Relaxed structures: TaMo3

In TaMo3, one Mo atom in 24 (site 3 of 4) was replaced by Nb or W. All runs used one cell of 32 atoms, in which the atoms and the lattice relaxed.

TaMo3 (P-1), relaxed in r2SCAN:
{"group": "P-1", "cell": {"a": 3.186, "b": 4.492, "c": 9.429, "alpha": 103.75, "beta": 99.69, "gamma": 90.0}, "sites": [["Mo", "1c", 0, 0.5, 0], ["Mo", "1d", 0.5, 0, 0], ["Mo", "2i", 0.2477, 0.7478, 0.4956], ["Mo", "2i", 0.3745, 0.3744, 0.7489], ["Ta", "2i", 0.1246, 0.1246, 0.2492]]}

TaMo3 (P-1), relaxed in PBEsol:
{"group": "P-1", "cell": {"a": 3.165, "b": 4.468, "c": 9.359, "alpha": 76.22, "beta": 80.3, "gamma": 89.97}, "sites": [["Mo", "1c", 0, 0.5, 0], ["Mo", "1d", 0.5, 0, 0], ["Mo", "2i", 0.248, 0.748, 0.504], ["Mo", "2i", 0.3745, 0.3745, 0.251], ["Ta", "2i", 0.1247, 0.1246, 0.7507]]}

Nb substituting for Mo (site 3 of 4) in TaMo3 (P-1), 1 in 24, relaxed in r2SCAN:
32
Lattice="6.3825 4.5028 -0.0001 6.3817 -4.5016 -0.0028 -1.5937 -2.2539 -9.0227" pbc="T T T"
Mo 4.798 -4.504 -9.014
Mo 0.002 -2.254 -9.02
Mo 6.383 -2.253 -9.021
Mo 9.575 -2.258 -9.021
Mo 3.193 -2.248 -9.019
Mo 1.601 -0.002 -9.012
Mo 4.785 -0.002 -9.016
Mo 7.97 -0.002 -9.011
Mo 3.192 -4.506 -6.759
Mo 6.383 -4.506 -6.763
Ta 1.598 -2.252 -6.772
Ta 4.788 -2.252 -6.775
Ta 7.977 -2.253 -6.773
Mo 3.193 0 -6.757
Mo 6.384 0 -6.761
Ta 4.788 2.249 -6.775
Mo 4.787 -4.506 -4.559
Mo 1.597 -0.001 -4.555
Mo 4.788 0.002 -4.557
Mo 7.979 -0.001 -4.557
Mo 3.18 -2.252 -4.484
Mo 6.395 -2.252 -4.487
Mo 9.579 -2.251 -4.48
Mo 6.379 2.251 -4.48
Ta 6.393 -4.525 -2.25
Nb 4.787 -2.251 -2.267
Mo 7.98 -2.251 -2.27
Mo 4.787 2.251 -2.268
Mo 7.976 2.251 -2.268
Ta 3.181 0.023 -2.248
Ta 6.394 0.023 -2.25
Ta 9.563 -0.023 -2.249

Nb substituting for Mo (site 3 of 4) in TaMo3 (P-1), 1 in 24, relaxed in PBEsol:
32
Lattice="6.3385 4.4773 0.0025 6.3395 -4.4787 -0.0001 -1.5862 -2.2415 -8.9552" pbc="T T T"
Mo -0.001 -2.242 -8.952
Mo 6.337 -2.242 -8.95
Mo 4.762 -4.481 -8.945
Mo 3.168 -2.237 -8.949
Mo 9.507 -2.248 -8.949
Mo 1.587 -0.003 -8.945
Mo 4.749 -0.003 -8.947
Mo 7.913 -0.003 -8.941
Mo 3.169 -4.482 -6.707
Mo 6.338 -4.483 -6.71
Ta 1.585 -2.24 -6.719
Ta 4.753 -2.24 -6.721
Ta 7.921 -2.243 -6.718
Mo 3.168 -0.001 -6.705
Mo 6.339 -0.001 -6.708
Ta 4.753 2.236 -6.721
Mo 4.753 -4.483 -4.52
Mo 3.158 -2.241 -4.451
Mo 6.349 -2.241 -4.453
Mo 1.584 -0.002 -4.516
Mo 4.754 0.001 -4.518
Mo 7.923 -0.002 -4.516
Mo 9.512 -2.241 -4.445
Mo 6.333 2.237 -4.446
Ta 6.349 -4.5 -2.232
Nb 4.754 -2.24 -2.247
Mo 7.926 -2.24 -2.249
Ta 3.16 0.02 -2.231
Ta 6.348 0.019 -2.231
Ta 9.498 -0.023 -2.229
Mo 4.753 2.238 -2.247
Mo 7.92 2.237 -2.247

W substituting for Mo (site 3 of 4) in TaMo3 (P-1), 1 in 24, relaxed in r2SCAN:
32
Lattice="6.3731 4.4963 -0.0002 6.3728 -4.4959 -0.0024 -1.5915 -2.2503 -9.0161" pbc="T T T"
Mo 0.002 -2.25 -9.015
Mo 6.375 -2.25 -9.017
Mo 1.595 -0.002 -9.014
Mo 4.781 -0.002 -9.015
Mo 3.188 -4.498 -6.754
Mo 6.375 -4.497 -6.754
Ta 1.594 -2.25 -6.771
Ta 4.781 -2.25 -6.772
Ta 7.968 -2.249 -6.772
Mo 3.188 -0.001 -6.754
Mo 6.374 -0.001 -6.753
Ta 4.781 2.247 -6.768
Mo 7.967 -0.001 -4.551
Mo 4.781 -4.495 -4.547
Mo 3.186 -2.249 -4.47
Mo 6.375 -2.249 -4.471
Mo 9.561 -2.249 -4.472
Mo 1.594 -0.001 -4.55
Mo 4.781 -0.003 -4.546
Mo 6.373 2.247 -4.47
W 4.78 -2.248 -2.263
Mo 7.961 -2.248 -2.266
Mo 4.78 2.248 -2.264
Mo 7.972 2.248 -2.265
Ta 6.377 -4.504 -2.249
Ta 3.184 0.007 -2.247
Ta 6.377 0.007 -2.248
Ta 9.557 -0.007 -2.248
Mo 3.186 -2.248 -0.002
Mo 6.373 -2.248 -0.003
Mo 4.78 0 -0.003
Mo 11.153 0.001 -0.004

W substituting for Mo (site 3 of 4) in TaMo3 (P-1), 1 in 24, relaxed in PBEsol:
32
Lattice="6.33 4.4703 -0.0006 6.3319 -4.473 -0.0034 -1.5794 -2.2383 -8.9492" pbc="T T T"
Mo 6.334 -2.24 -8.95
Mo 0.003 -2.239 -8.949
Mo 1.586 -0.003 -8.948
Mo 4.751 -0.004 -8.949
Mo 3.169 -4.474 -6.705
Mo 6.334 -4.475 -6.706
Ta 1.585 -2.238 -6.72
Ta 4.751 -2.239 -6.721
Ta 7.917 -2.24 -6.722
Mo 3.168 -0.003 -6.705
Mo 6.332 -0.004 -6.705
Ta 4.75 2.233 -6.718
Mo 4.751 -4.473 -4.511
Mo 1.584 -0.002 -4.512
Mo 4.75 -0.004 -4.509
Mo 7.915 -0.003 -4.514
Mo 3.166 -2.238 -4.442
Mo 6.334 -2.239 -4.443
Mo 9.499 -2.239 -4.444
Mo 6.331 2.233 -4.442
Ta 6.336 -4.481 -2.234
W 4.749 -2.238 -2.246
Mo 7.911 -2.238 -2.249
Ta 3.163 0.006 -2.232
Ta 6.335 0.005 -2.233
Ta 9.494 -0.01 -2.234
Mo 4.748 2.234 -2.246
Mo 7.918 2.233 -2.248
Mo 3.166 -2.237 -0.002
Mo 6.332 -2.237 -0.003
Mo 4.748 -0.001 -0.003
Mo 11.079 -0.002 -0.005
